Relaxed structures from a DFT study of interstitial N in GaSb (F-43m)

They can include metastable forms and reference structures, such as a clean host or a free molecule. Learned potentials proposed many of the starting structures, and made any amorphous part.

A periodic cell (Ga27NSb27, charge -1), relaxed in DD-RSH-CAM:
55
Lattice="9.157 0 -9.157 0 9.157 -9.157 9.157 9.157 0" pbc="T T T"
Ga 15.187 15.131 -18.092
Sb 16.902 16.866 -17.101
Sb 13.504 13.533 -16.792
Sb 10.258 10.296 -16.198
Ga 15.428 18.253 -15.409
Ga 18.24 15.397 -15.343
Ga 15.194 12.206 -15.241
Ga 12.181 15.224 -15.249
Ga 12.215 9.127 -14.944
Sb 13.83 16.773 -13.878
Sb 7.691 10.664 -13.787
Sb 16.74 13.813 -13.816
Sb 10.67 7.498 -13.592
Sb 13.814 10.683 -13.568
Sb 10.695 13.803 -13.595
Ga 6.167 12.146 -12.264
Ga 18.232 12.287 -12.268
Ga 9.157 9.14 -12.176
Ga 15.242 15.278 -12.209
Ga 12.233 6.039 -12.094
Ga 15.316 9.098 -12.063
Ga 12.219 12.21 -12.119
Sb 4.588 10.676 -10.807
Sb 10.773 16.722 -10.818
Sb 10.586 4.594 -10.657
Sb 7.567 7.672 -10.655
Sb 13.767 7.561 -10.569
Sb 10.672 10.671 -10.634
Sb 16.797 10.763 -10.641
Sb 7.539 13.715 -10.629
Sb 13.746 13.773 -10.62
Ga 6.103 3.084 -9.077
Ga 3.037 6.134 -9.1
Ga 9.111 6.166 -9.134
Ga 6.028 9.218 -9.147
Ga 12.232 9.155 -9.121
Ga 9.143 12.229 -9.138
N 2.08 10.452 -8.868
Sb 7.584 4.677 -7.578
Sb 10.671 7.649 -7.597
Sb 4.467 7.761 -7.581
Sb 7.596 10.704 -7.615
Sb 13.748 10.685 -7.576
Sb 10.652 13.764 -7.595
Ga 3.041 3.077 -6.081
Ga 6 6.196 -6.094
Ga 9.135 9.186 -6.083
Ga 9.166 3.245 -6.025
Sb 7.613 7.642 -4.556
Sb 10.664 10.709 -4.554
Sb 4.59 4.577 -4.54
Ga 12.291 9.101 -3.192
Ga 9.059 6.094 -2.978
Ga 0.54 0.398 -0.401
Ga 2.901 2.89 -0.169

A periodic cell (Ga27NSb27, net moment 1 μB), relaxed in DD-RSH-CAM:
55
Lattice="9.157 0 -9.157 0 9.157 -9.157 9.157 9.157 0" pbc="T T T"
Ga 15.292 15.258 -18.179
Sb 13.577 13.583 -16.9
Sb 17.022 16.98 -16.931
Sb 10.343 10.367 -16.09
Ga 9.158 6.198 -15.282
Ga 6.237 9.162 -15.335
Ga 15.185 12.223 -15.294
Ga 12.211 15.195 -15.314
Ga 12.274 9.023 -14.934
Sb 13.808 16.751 -13.888
Sb 16.729 13.8 -13.832
Sb 7.628 10.685 -13.666
Sb 10.713 13.765 -13.669
Sb 13.798 10.706 -13.617
Sb 10.686 7.495 -13.535
Ga 18.247 12.292 -12.289
Ga 6.112 12.209 -12.176
Ga 15.247 15.279 -12.227
Ga 12.265 6.021 -12.064
Ga 9.163 9.146 -12.14
Ga 12.205 12.201 -12.14
Sb 4.565 10.645 -10.775
Sb 10.763 16.723 -10.828
Sb 10.587 4.584 -10.66
Sb 7.567 7.656 -10.657
Sb 16.777 10.784 -10.688
Sb 13.733 13.774 -10.659
Sb 13.775 7.618 -10.598
Sb 10.681 10.682 -10.623
Sb 7.609 13.746 -10.634
Ga 6.074 3.077 -9.117
Ga 3.027 6.12 -9.13
Ga 9.123 6.162 -9.139
Ga 6.047 9.204 -9.14
Ga 12.227 9.158 -9.114
Ga 9.15 12.223 -9.123
N 1.913 10.442 -8.815
Sb 7.56 4.666 -7.626
Sb 10.677 7.642 -7.604
Sb 4.486 7.712 -7.607
Sb 7.603 10.696 -7.617
Sb 13.744 10.694 -7.583
Sb 10.675 13.755 -7.597
Ga 3.045 3.067 -6.071
Ga 6.019 6.178 -6.098
Ga 9.146 9.18 -6.093
Ga 9.005 3.243 -5.964
Sb 7.621 7.641 -4.578
Sb 10.667 10.7 -4.561
Sb 4.588 4.582 -4.546
Ga 12.283 9.093 -3.199
Ga 9.103 6.087 -3.045
Ga 6.157 9.125 -2.968
Ga 0.412 0.319 -0.368
Ga 2.838 2.83 -0.177

A periodic cell (Ga27NSb27, charge -3), relaxed in DD-RSH-CAM:
55
Lattice="9.157 0 -9.157 0 9.157 -9.157 9.157 9.157 0" pbc="T T T"
Sb 13.736 13.744 -16.961
Sb 10.685 10.691 -16.785
Sb 16.778 16.782 -16.777
Ga 14.881 12.616 -14.877
Ga 12.591 14.918 -14.885
Sb 10.666 7.656 -13.704
Sb 13.732 10.544 -13.734
Sb 7.681 10.655 -13.688
Sb 10.511 13.75 -13.735
Sb 16.968 13.742 -13.738
N 13.737 13.763 -13.734
Sb 13.739 17.005 -13.735
Ga 12.591 12.62 -12.586
Ga 14.888 14.912 -12.585
Ga 6.12 12.199 -12.194
Ga 9.151 9.117 -12.023
Sb 7.453 7.453 -10.863
Sb 10.808 10.786 -10.811
Sb 10.657 4.623 -10.656
Sb 13.705 7.655 -10.664
Sb 16.785 10.691 -10.688
Sb 10.695 16.783 -10.695
Sb 4.627 10.654 -10.633
Sb 7.677 13.689 -10.636
Sb 13.738 13.744 -10.502
Ga 9.153 6.307 -9.162
Ga 6.294 9.119 -9.162
Ga 12.023 9.118 -9.157
Ga 9.155 11.987 -9.158
Ga 9.157 18.302 -9.158
Ga 6.122 3.036 -9.092
Ga 3.032 6.116 -9.083
Sb 7.658 4.624 -7.657
Sb 13.687 10.649 -7.683
Sb 10.636 13.687 -7.683
Sb 4.61 7.659 -7.649
Sb 10.849 7.461 -7.465
Sb 7.506 10.784 -7.502
Ga 9.159 9.116 -6.289
Ga 6.127 0.098 -6.125
Ga 9.099 3.041 -6.119
Ga 0.077 6.114 -6.128
Ga 6.098 6.094 -6.099
Ga 3.041 9.111 -6.115
Ga 12.193 12.195 -6.124
Sb 4.576 4.548 -4.582
Sb 7.646 7.657 -4.609
Sb 10.634 10.649 -4.629
Ga 3.06 6.092 -3.058
Ga 3.034 0.097 -3.033
Ga 0.066 3.035 -3.038
Ga 9.083 6.117 -3.03
Ga 6.114 9.111 -3.041
Ga 3.037 3.038 -0.059
Ga 6.127 6.114 -0.071

A periodic cell (Ga27NSb27, charge -2, net moment 1 μB), relaxed in DD-RSH-CAM:
55
Lattice="9.157 0 -9.157 0 9.157 -9.157 9.157 9.157 0" pbc="T T T"
Sb 13.74 13.73 -16.969
Sb 10.682 10.69 -16.788
Sb 16.779 16.785 -16.778
Ga 14.888 12.607 -14.88
Ga 12.593 14.891 -14.88
Sb 10.666 7.657 -13.699
Sb 13.734 10.5 -13.734
Sb 7.666 10.66 -13.7
Sb 10.504 13.732 -13.732
N 13.74 13.725 -13.732
Sb 16.977 13.729 -13.738
Sb 13.737 16.978 -13.735
Ga 12.59 12.61 -12.581
Ga 14.887 14.889 -12.585
Ga 6.109 12.197 -12.204
Ga 9.128 9.12 -12.056
Sb 7.453 7.436 -10.864
Sb 10.757 10.758 -10.767
Sb 10.657 4.625 -10.653
Sb 13.7 7.659 -10.662
Sb 16.788 10.692 -10.685
Sb 7.646 13.726 -10.668
Sb 10.693 16.786 -10.695
Sb 4.616 10.658 -10.647
Sb 13.735 13.732 -10.493
Ga 9.154 6.31 -9.161
Ga 6.266 9.122 -9.187
Ga 9.156 12.138 -9.159
Ga 9.157 18.304 -9.158
Ga 6.13 3.034 -9.089
Ga 3.041 6.132 -9.096
Ga 12.047 9.124 -9.134
Sb 7.66 4.626 -7.659
Sb 4.615 7.661 -7.651
Sb 13.696 10.654 -7.671
Sb 10.666 13.724 -7.65
Sb 7.553 10.757 -7.553
Sb 10.85 7.444 -7.462
Ga 9.18 9.122 -6.26
Ga 6.121 0.081 -6.123
Ga 9.096 3.037 -6.127
Ga 0.063 6.13 -6.118
Ga 6.103 6.098 -6.105
Ga 3.028 9.106 -6.129
Ga 12.203 12.194 -6.113
Sb 4.576 4.563 -4.581
Sb 7.648 7.658 -4.615
Sb 10.647 10.655 -4.618
Ga 3.055 6.098 -3.052
Ga 3.036 0.081 -3.037
Ga 0.07 3.034 -3.028
Ga 9.097 6.131 -3.042
Ga 6.128 9.105 -3.027
Ga 3.03 3.035 -0.06
Ga 6.116 6.13 -0.059
